Relaxed structures: ScIn2GaO6

In ScIn2GaO6, every Sc atom was replaced by Al or Bi. Each began in the structure of ScIn2GaO6, and the atoms and the lattice relaxed within its symmetry.

AlIn2GaO6 (R3), held on the lattice of ScIn2GaO6, relaxed in PBEsol (Quantum ESPRESSO):
{"group": "R3", "cell": {"a": 5.341, "c": 14.152}, "sites": [["Al", "3a", 0, 0, 0.8498], ["Ga", "3a", 0, 0, 0.6424], ["In", "3a", 0, 0, 0.1426], ["In", "3a", 0, 0, 0.357], ["O", "9b", 0.0017, 0.6573, 0.583], ["O", "9b", 0.0614, 0.3905, 0.4197]]}
